CoPt (P4/nmm)

CoPt was built from Pd (Fm-3m) by replacing Pd by Co, then making a 2 + 2 superlattice of Co and Pt (001) planes.

The DFT code relaxed the cell in PBE, with the DFT code's soft PAW datasets, plane waves to 420 eV, Gaussian smearing of 0.1 eV. A copy was also relaxed with the machine-learned potential PET-OMat-S.

Computing times, on virtual CPUs of a shared Intel Xeon (Granite Rapids) server
Method | k-points | One run
PBE | 15×15×5 | 77 s on 2 CPUs
PET-OMat-S | n/a | under 1 s on 1 CPU
One run is the wall time to compute the 4-atom cell from scratch, at fixed geometry with those k-points, plus any analysis of its bands, orbitals and charges, which differs between methods.

The density of states is a broadened average over interpolated bands, and can be 20% or more from the value at the Fermi level itself. The spins were started parallel, and another order may lie lower.

The crystal is tetragonal (P4/nmm). Its primitive cell in JSON:
{"lattice_angstrom": [[0.0, -2.7055, 0.0], [-2.7055, 0.0, 0.0], [0.0, 0.0, -7.3568]], "species": ["Pt", "Pt", "Co", "Co"], "fractional": [[0.0, 0.0, 0.0201], [0.5, 0.5, 0.7299], [0.0, 0.0, 0.4814], [0.5, 0.5, 0.2686]]}

Formation energy (eV/atom): PBE gives −0.046, PET-OMat-S gives −0.059
Spin moment per atom (μB): PBE gives 1.07
Volume per atom (Å³): PBE gives 13.46, PET-OMat-S gives 13.38
Bulk modulus (GPa): PET-OMat-S gives 208
Density of states within 0.4 eV of E_F (states/eV per atom): PBE gives 1.10

It has no band gap in PBE, and the states at the Fermi level are mainly Co d and Pt d.

At 0 K, PET-OMat-S finds no imaginary vibration in a supercell of 64 atoms.